Relaxed structures: Al3P2As

A uniaxial stress strained Al3P2As along [0001]. Positive strain is tensile. Indices refer to the conventional cell of the ordered crystal (P3m1). On the cubic axes of the simpler crystal in which P and As aren't told apart, [0001] is of the type <111>. The atoms and the rest of the lattice relaxed, so that the only stress is the imposed one.

Al3P2As (P3m1), -1.2% uniaxial strain along [0001], relaxed in PBE:
{"group": "P3m1", "cell": {"a": 3.955, "c": 9.551}, "sites": [["Al", "1a", 0, 0, 0.0075], ["Al", "1b", "1/3", "2/3", 0.6605], ["Al", "1c", "2/3", "1/3", 0.334], ["As", "1a", 0, 0, 0.7501], ["P", "1b", "1/3", "2/3", 0.4123], ["P", "1c", "2/3", "1/3", 0.0855]]}

Al3P2As (P3m1), -2.4% uniaxial strain along [0001], relaxed in PBE:
{"group": "P3m1", "cell": {"a": 3.965, "c": 9.435}, "sites": [["Al", "1a", 0, 0, 0.0083], ["Al", "1b", "1/3", "2/3", 0.6613], ["Al", "1c", "2/3", "1/3", 0.3348], ["As", "1a", 0, 0, 0.7494], ["P", "1b", "1/3", "2/3", 0.4115], ["P", "1c", "2/3", "1/3", 0.0847]]}

Al3P2As (P3m1), -3.6% uniaxial strain along [0001], relaxed in PBE:
{"group": "P3m1", "cell": {"a": 3.976, "c": 9.319}, "sites": [["Al", "1a", 0, 0, 0.0093], ["Al", "1b", "1/3", "2/3", 0.6621], ["Al", "1c", "2/3", "1/3", 0.3357], ["As", "1a", 0, 0, 0.7486], ["P", "1b", "1/3", "2/3", 0.4105], ["P", "1c", "2/3", "1/3", 0.0838]]}

Al3P2As (P3m1), -3.6% uniaxial strain along [0001], other dimensions held, relaxed in PBE:
{"group": "P3m1", "cell": {"a": 3.945, "c": 9.319}, "sites": [["Al", "1a", 0, 0, 0.0089], ["Al", "1b", "1/3", "2/3", 0.6617], ["Al", "1c", "2/3", "1/3", 0.3353], ["As", "1a", 0, 0, 0.7491], ["P", "1b", "1/3", "2/3", 0.4108], ["P", "1c", "2/3", "1/3", 0.0841]]}
